Relaxed structures: Ga3Al3P2As4

In Ga3Al3P2As4, one As atom in 8 (site 4 of 4) was replaced by Si, Sn or Te. All runs used one cell of 24 atoms, in which the atoms and the lattice relaxed.

Si substituting for As (site 4 of 4) in Ga3Al3P2As4 (Pm), 1 in 8, relaxed in r2SCAN (doubtful: the k-mesh, or the interpolation on it, may be too coarse):
24
Lattice="-5.6691 -3.903 0.0027 5.6691 -3.903 -0.0027 -0.0057 3.903 11.9139" pbc="T T T"
Ga -0.077 -7.737 0.019
Ga -0.077 -3.972 0.019
As 1.422 -1.952 0.004
Ga -2.826 -1.952 1.941
P -1.427 -3.893 1.978
P 4.242 -3.913 1.975
Ga 2.888 -1.952 1.974
Ga -0.042 -3.914 3.896
As 1.416 -1.952 3.927
Ga -0.042 0.011 3.896
As -4.235 -1.952 3.955
Al 2.801 -1.952 5.938
As -1.4 -3.902 5.955
Al -2.872 -1.952 5.97
As -1.4 -0.001 5.955
Al -0.027 -3.893 8.009
As -4.247 -1.952 7.989
As 1.441 -1.952 7.955
Al -0.027 -0.01 8.009
Al -2.775 -1.952 9.945
Al 2.885 -1.952 9.945
P -1.409 -0.001 9.946
P 4.26 0.001 9.943
Si 1.467 -1.952 11.91

Sn substituting for As (site 4 of 4) in Ga3Al3P2As4 (Pm), 1 in 8, relaxed in r2SCAN:
24
Lattice="-5.6974 -3.9431 0.001 5.6974 -3.9431 -0.001 -0.0022 3.9431 11.9983" pbc="T T T"
Ga 5.524 -3.995 0.019
Ga -0.173 -3.891 0.02
As 1.429 -1.972 0.006
P 4.261 -3.951 2.036
P -1.436 -3.936 2.037
Ga 2.899 -1.972 1.999
Ga -2.791 -1.972 2.125
Ga -0.014 -3.956 3.946
As 1.419 -1.972 3.944
Ga -0.014 0.013 3.946
As -4.264 -1.972 4.069
Al 2.843 -1.972 5.935
As -1.41 -3.943 5.998
As -1.41 0 5.998
Al -2.856 -1.972 6.054
As 1.439 -1.972 7.926
Al -0.006 -3.933 8.041
Al -0.006 -0.01 8.041
As -4.27 -1.972 8.059
Al 2.955 -1.972 9.84
Al -2.795 -1.972 10.009
P -1.418 -0.005 9.973
P 4.28 0.005 9.972
Sn 1.489 -1.972 11.988

Sn substituting for As (site 4 of 4) in Ga3Al3P2As4 (Pm), 1 in 8, relaxed in PBEsol:
24
Lattice="-5.6908 -3.9333 0.0027 5.6908 -3.9333 -0.0027 -0.0057 3.9333 11.9793" pbc="T T T"
Ga 5.517 -3.983 0.021
Ga -0.174 -3.884 0.024
As 1.424 -1.967 0.008
P -1.439 -3.925 2.033
P 4.252 -3.942 2.031
Ga 2.897 -1.967 1.991
Ga -2.788 -1.967 2.127
Ga -0.017 -3.946 3.935
As 1.413 -1.967 3.929
Ga -0.017 0.013 3.935
As -4.262 -1.967 4.064
Al 2.838 -1.967 5.918
As -1.406 -3.933 5.984
Al -2.856 -1.967 6.05
As -1.406 0 5.984
As 1.438 -1.967 7.908
Al -0.012 -3.922 8.033
Al -0.012 -0.012 8.033
As -4.268 -1.967 8.053
Al 2.952 -1.967 9.821
Al -2.793 -1.967 10
P -1.416 -0.006 9.963
P 4.274 0.006 9.96
Sn 1.487 -1.967 11.967

Sn substituting for As (site 4 of 4) in Ga3Al3P2As4 (Pm), 1 in 8, relaxed in HSE06:
24
Lattice="-5.7071 -3.9437 0.0036 5.7071 -3.9437 -0.0036 -0.0078 3.9437 12.0323" pbc="T T T"
Ga 5.522 -4.005 0.013
Ga -0.185 -3.883 0.017
As 1.446 -1.972 0
P 4.272 -3.952 2.038
P -1.435 -3.935 2.042
Ga 2.906 -1.972 2.006
Ga -2.804 -1.972 2.141
Ga -0.017 -3.955 3.963
As 1.424 -1.972 3.954
Ga -0.017 0.011 3.963
As -4.273 -1.972 4.089
As -1.416 -3.943 6.018
Al 2.842 -1.972 5.952
As -1.416 -0.001 6.018
Al -2.869 -1.972 6.079
As 1.438 -1.972 7.943
Al -0.013 -3.932 8.064
As -4.283 -1.972 8.085
Al -0.013 -0.011 8.064
Al 2.95 -1.972 9.861
Al -2.803 -1.972 10.032
P -1.423 -0.006 9.998
P 4.284 0.006 9.994
Sn 1.505 -1.972 12.016

Te substituting for As (site 4 of 4) in Ga3Al3P2As4 (Pm), 1 in 8, relaxed in r2SCAN:
24
Lattice="-5.6443 -4.0068 0.0016 5.6443 -4.0068 -0.0016 -0.0033 4.0068 11.9103" pbc="T T T"
Te 1.402 -6.01 0.018
Ga -0.184 -3.808 0
Ga -0.184 -0.199 0
P -1.42 -4.011 1.992
P 4.224 -4.002 1.99
Ga 2.891 -2.003 1.975
Ga -2.646 -2.003 2.196
Ga -0.015 -3.998 3.916
As 1.409 -2.003 3.926
Ga -0.015 -0.009 3.916
As -4.266 -2.003 4.002
As -1.417 -4.003 5.949
Al 2.821 -2.003 5.932
As -1.417 -0.004 5.949
Al -2.832 -2.003 5.991
As 1.401 -2.003 7.928
Al -0.016 -4.003 7.976
As -4.249 -2.003 7.985
Al -0.016 -0.003 7.976
Al 2.988 -2.003 9.773
Al -2.747 -2.003 9.912
P -1.417 -0.012 9.908
P 4.227 0.012 9.906
As 1.44 2.003 11.9

Te substituting for As (site 4 of 4) in Ga3Al3P2As4 (Pm), 1 in 8, relaxed in PBEsol:
24
Lattice="-5.6362 -4.0037 0.0015 5.6362 -4.0037 -0.0015 -0.0033 4.0037 11.8826" pbc="T T T"
Te 1.4 -6.006 0.017
Ga -0.176 -3.81 0.001
Ga -0.176 -0.194 0.001
P -1.419 -4.011 1.985
P 4.217 -3.996 1.983
Ga 2.888 -2.002 1.974
Ga -2.641 -2.002 2.185
Ga -0.015 -3.994 3.902
As 1.403 -2.002 3.916
Ga -0.015 -0.009 3.902
As -4.263 -2.002 3.989
As -1.415 -4.001 5.931
Al 2.815 -2.002 5.922
As -1.415 -0.003 5.931
Al -2.828 -2.002 5.977
As 1.392 -2.002 7.913
Al -0.02 -4.002 7.96
As -4.245 -2.002 7.969
Al -0.02 -0.001 7.96
Al 2.99 -2.002 9.748
Al -2.738 -2.002 9.888
P -1.415 -0.014 9.891
P 4.221 0.014 9.889
As 1.441 2.002 11.874

Te substituting for As (site 4 of 4) in Ga3Al3P2As4 (Pm), 1 in 8, relaxed in HSE06:
24
Lattice="-5.6299 -4.0219 0.0016 5.6299 -4.0219 -0.0016 -0.0035 4.0219 11.9275" pbc="T T T"
Te 1.398 -6.033 0.003
P -1.421 -4.027 1.994
P 4.208 -4.017 1.992
Ga 2.888 -2.011 1.987
Ga -2.634 -2.011 2.173
Ga -0.017 -4.013 3.924
As 1.41 -2.011 3.941
Ga -0.017 -0.009 3.924
As -4.244 -2.011 3.992
As -1.416 -4.019 5.962
Al -2.823 -2.011 5.994
Al 2.815 -2.011 5.952
As -1.416 -0.002 5.962
Al -0.019 -4.022 7.997
As -4.238 -2.011 7.994
As 1.394 -2.011 7.95
Al -0.019 0 7.997
Al 2.988 -2.011 9.788
Al -2.738 -2.011 9.924
P -1.423 -0.01 9.923
P 4.207 0.01 9.921
Ga -0.184 0.198 11.923
As 1.441 2.011 11.916
Ga -0.184 3.824 11.923
